Crystal record: MgPbZrHfO6 (I-4)

MgPbZrHfO6 was built from Sr2ZrTiO6 (Cm; itself made from BaTiO3 by substitution) by replacing Ti by Hf, then relaxing it anew from a structure of space group I4/m, then replacing 50% of the Sr by Pb in an ordered pattern, then replacing Sr by Mg.

Method
Quantum ESPRESSO relaxed the cell in PBEsol, with GBRV 1.5 ultrasoft PBEsol pseudopotentials, cutoffs of 45 Ry for the orbitals and 360 Ry for the density, and Gaussian smearing of 0.02 eV. That geometry also served for the hybrid HSE06@PBE (GPAW).

Computing times, on virtual CPUs of a shared server
Method | k-points | One run
PBEsol (Quantum ESPRESSO) | 6×6×6 | 2.1 min on 4 CPUs
r2SCAN (VASP) | 6×6×6 | not given
HSE06@PBE (GPAW) | 3×3×3 | not given
One run is the wall time to compute the 10-atom cell from scratch, at fixed geometry with those k-points, plus any analysis of its bands, orbitals and charges, which differs between methods.

A machine-learned potential finds that this structure, once disturbed, distorts and gains at least 62 meV per atom. The HSE06@PBE k-mesh misses a band edge, which was reached by a step of 0.83 eV along the PBEsol bands. Spin-orbit coupling is left out of the properties listed below, though the crystal holds Pb.

Properties
Band gap (eV): PBEsol gives 3.09, HSE06@PBE gives 4.60
Formation energy (eV/atom): PBEsol gives −2.776
Volume per atom (Å³): PBEsol gives 12.75
Harmonic-mean hole mass (m_e): PBEsol gives 0.90

In PBEsol the gap is nearly direct; the valence edge is mainly O p.

Stability
At 0 K, the machine-learned potential MACE-MPA-0+D3(BJ) finds it unstable, with imaginary vibration at the zone centre (down to 187i cm⁻¹).

Structure
data_MgPbZrHfO6
_symmetry_space_group_name_H-M 'I-4'
_symmetry_Int_Tables_number 82
_cell_length_a 5.572
_cell_length_b 5.572
_cell_length_c 8.212
_cell_angle_alpha 90
_cell_angle_beta 90
_cell_angle_gamma 90
loop_
_atom_site_label
_atom_site_fract_x
_atom_site_fract_y
_atom_site_fract_z
O1 0 0 0.2495
O2 0.1706 0.6725 0.038
Hf1 0 0 0
Pb1 0.5 0 0.25
Mg1 0 0.5 0.25
Zr1 0 0 0.5